Relaxed structures: Al2O3

In Al2O3, every O atom was replaced by S or Se. Each began in the structure of Al2O3, and the atoms and the lattice relaxed within its symmetry.

Al2S3 (C2/m), relaxed in PBE (VASP):
{"group": "C2/m", "cell": {"a": 15.462, "b": 3.624, "c": 7.013, "beta": 102.92}, "sites": [["Al", "4i", 0.0874, 0, 0.8003], ["Al", "4i", 0.161, 0.5, 0.3175], ["S", "4i", 0.0002, 0.5, 0.7459], ["S", "4i", 0.1729, 0, 0.5651], ["S", "4i", 0.1743, 0, 0.106]]}

Al2Se3 (C2/m), relaxed in PBE (VASP):
{"group": "C2/m", "cell": {"a": 16.459, "b": 3.832, "c": 7.424, "beta": 102.76}, "sites": [["Al", "4i", 0.087, 0, 0.8033], ["Al", "4i", 0.1616, 0.5, 0.3176], ["Se", "4i", 0.0005, 0.5, 0.2542], ["Se", "4i", 0.1726, 0, 0.5649], ["Se", "4i", 0.1786, 0, 0.1059]]}
